Relaxed structures: InS

Sheets with different numbers of (0001) layers were taken from layered InS, stacked as in the bulk. Each sheet stands free in vacuum, and its atoms and in-plane lattice relaxed.

A sheet of InS (R3m), 1 layer, relaxed in PBE+D3(BJ) (Quantum ESPRESSO):
4
Lattice="3.8752 0 0 -1.9376 3.356 0 0 0 18.1621" pbc="T T F"
S 0 0 6.486
In 1.938 1.119 7.682
In 1.938 1.119 10.481
S 0 0 11.677

A sheet of InS (R3m), 2 layers, relaxed in PBE+D3(BJ) (Quantum ESPRESSO):
8
Lattice="3.8796 0 0 -1.9398 3.3598 0 0 0 26.197" pbc="T T F"
S 0 0 6.483
In 1.94 1.12 7.676
In 1.94 1.12 10.473
S 0 0 11.659
S 1.94 1.12 14.538
In 0 2.24 15.724
In 0 2.24 18.521
S 1.94 1.12 19.714

A sheet of InS (R3m), 4 layers, relaxed in PBE+D3(BJ) (Quantum ESPRESSO):
16
Lattice="3.8828 0 0 -1.9414 3.3626 0 0 0 42.2669" pbc="T T F"
S 0 0 6.508
In 1.941 1.121 7.699
In 1.941 1.121 10.496
S 0 0 11.68
S 1.941 1.121 14.543
In 0 2.242 15.725
In 0 2.242 18.52
S 1.941 1.121 19.703
S 0 2.242 22.561
In 0 0 23.744
In 0 0 26.539
S 0 2.242 27.722
S 0 0 30.59
In 1.941 1.121 31.773
In 1.941 1.121 34.57
S 0 0 35.761
